Trigonal WRe2S2Se2Te2 from first principles

WRe2S2Se2Te2 was derived from WMo2S2Se2Te2 (P3m1) by rearranging the Se and Te atoms into a pattern of space group P3m1, then replacing Mo by Re.

Method
r2SCAN+rVV10: meta-GGA DFT (our DFT code), gave the structure
rVV10: plane-wave DFT (our DFT code), relaxed for itself

Computing times, on virtual CPUs of a shared AMD EPYC server
Method | k-points | One run
r2SCAN+rVV10 (our DFT code) | 12×12×1 | 2.3 min on 2 CPUs
r2SCAN+rVV10 (VASP) | 12×12×1 | not given
rVV10 (our DFT code) | 12×12×1 | 2.5 min on 1 CPU
r2SCAN (our DFT code) | 12×12×1 | 1.9 min on 2 CPUs
mBEEF (VASP) | 12×12×1 | not given
HISS (our DFT code) | 7×7×1 | 2.9 min on 6 CPUs
HSE06 (our DFT code) | 7×7×1 | 2.8 min on 6 CPUs
One run is the wall time to compute the 18-atom cell from scratch, at fixed geometry with those k-points, plus any analysis of its bands, orbitals and charges, which differs between methods.

A machine-learned potential finds that this structure, once disturbed, distorts and gains at least 63 meV per atom. The formation energy's elemental references include the S8 molecule. The density of states is a broadened average over interpolated bands, and can be 20% or more from the value at the Fermi level itself.

Structure
Trigonal, P3m1 (No. 156), with a = 3.266 Å, c = 41.394 Å
S 1b (1/3, 2/3, 0.0402), 1b (1/3, 2/3, 0.5422), 1b (1/3, 2/3, 0.4683), 1b (1/3, 2/3, 0.9663)
Se 1a (0, 0, 0.3006), 1b (1/3, 2/3, 0.1306), 1b (1/3, 2/3, 0.6317), 1b (1/3, 2/3, 0.7121)
Te 1a (0, 0, 0.7928), 1a (0, 0, 0.3880), 1a (0, 0, 0.8863), 1b (1/3, 2/3, 0.2181)
Re 1a (0, 0, 0.1695), 1a (0, 0, 0.6717), 1b (1/3, 2/3, 0.3396), 1b (1/3, 2/3, 0.8397)
W 1a (0, 0, 0.0032), 1a (0, 0, 0.5053)

Properties
Formation energy (eV/atom): r2SCAN+rVV10 gives −0.250, rVV10 gives −0.158
Volume per atom (Å³): r2SCAN+rVV10 gives 21.24, rVV10 gives 21.95
Density of states within 0.4 eV of E_F (states/eV per atom): r2SCAN+rVV10 gives 0.52, rVV10 gives 0.57

It has no band gap in r2SCAN+rVV10, and the states at the Fermi level are mainly Re d.